Relaxed structures: MgZn2

In MgZn2, every Mg atom was replaced by Nb, Hf or Ta. Each began in the structure of MgZn2, and the atoms and the lattice relaxed within its symmetry.

MgZn2 (Fd-3m), relaxed in revPBE (SIESTA):
{"group": "Fd-3m", "origin": 2, "cell": {"a": 7.419}, "sites": [["Mg", "8b", 0.125, 0.125, 0.625], ["Zn", "16c", 0, 0, 0]]}

NbZn2 (Fd-3m), relaxed in PBEsol (VASP):
{"group": "Fd-3m", "origin": 2, "cell": {"a": 7.027}, "sites": [["Nb", "8b", 0.125, 0.125, 0.625], ["Zn", "16c", 0, 0, 0]]}

TaZn2 (Fd-3m), relaxed in revPBE (SIESTA):
{"group": "Fd-3m", "origin": 2, "cell": {"a": 7.151}, "sites": [["Ta", "8b", 0.125, 0.125, 0.625], ["Zn", "16c", 0, 0, 0]]}

TaZn2 (Fd-3m), held on the lattice of MgZn2, relaxed in PBEsol (VASP):
{"group": "Fd-3m", "origin": 2, "cell": {"a": 7.255}, "sites": [["Ta", "8b", 0.125, 0.125, 0.625], ["Zn", "16c", 0, 0, 0]]}

TaZn2 (Fd-3m), held on the lattice of MgZn2, relaxed in r2SCAN (our DFT code):
{"group": "Fd-3m", "origin": 2, "cell": {"a": 7.276}, "sites": [["Ta", "8b", 0.125, 0.125, 0.625], ["Zn", "16c", 0, 0, 0]]}
